Computed properties of Ga4GeSe3 (P2/c)

Ga4GeSe3 was built from Sc4GeSe3 (I4/mmm) by rearranging the Ge and Se atoms into a pattern of space group P2/c, then replacing Sc by Ga.

How was it computed?
r2SCAN: meta-GGA DFT (VASP), gave the structure
PBEsol: plane-wave DFT (GPAW), relaxed for itself
SevenNet-0: machine-learned potential, relaxed for itself

Computing times, on virtual CPUs of a shared Intel Xeon server
Method | k-points | One run
r2SCAN (VASP) | 5×5×4 | not given
r2SCAN (GPAW) | 5×5×4 | 3.2 min on 8 CPUs
PBEsol (GPAW) | 5×5×4 | 3.9 min on 2 CPUs
SevenNet-0 | n/a | under 1 s on 1 CPU
One run is the wall time to compute the 16-atom cell from scratch, at fixed geometry with those k-points, plus any analysis of its bands, orbitals and charges, which differs between methods.

A machine-learned potential finds that this structure, once disturbed, distorts and gains at least 22 meV per atom. The density of states is a broadened average over interpolated bands, and can be 20% or more from the value at the Fermi level itself.

Where are the atoms?
Monoclinic, P2/c (No. 13), with a = 6.622 Å, b = 7.738 Å, c = 6.642 Å, β = 109.3°
Ga 4g (0.224, 0.609, 0.489), 4g (0.246, 0.129, 0.498)
Ge 2e (0, 0.357, 1/4)
Se 2f (1/2, 0.105, 1/4), 2f (1/2, 0.624, 1/4), 2e (0, 0.122, 3/4)

What is known of its stability?
At 0 K, SevenNet-0 finds it unstable, with imaginary vibration at the zone centre (down to 58i cm⁻¹).

What does the calculation predict?
Formation energy (eV/atom): r2SCAN gives −0.262, PBEsol gives −0.298, SevenNet-0 gives −0.251
Volume per atom (Å³): r2SCAN gives 20.08, PBEsol gives 19.65, SevenNet-0 gives 20.65
Density of states within 0.4 eV of E_F (states/eV per atom): r2SCAN gives 0.24, PBEsol gives 0.27

It has no band gap in r2SCAN, and the states at the Fermi level are mainly Ga s, Se p and Ga p.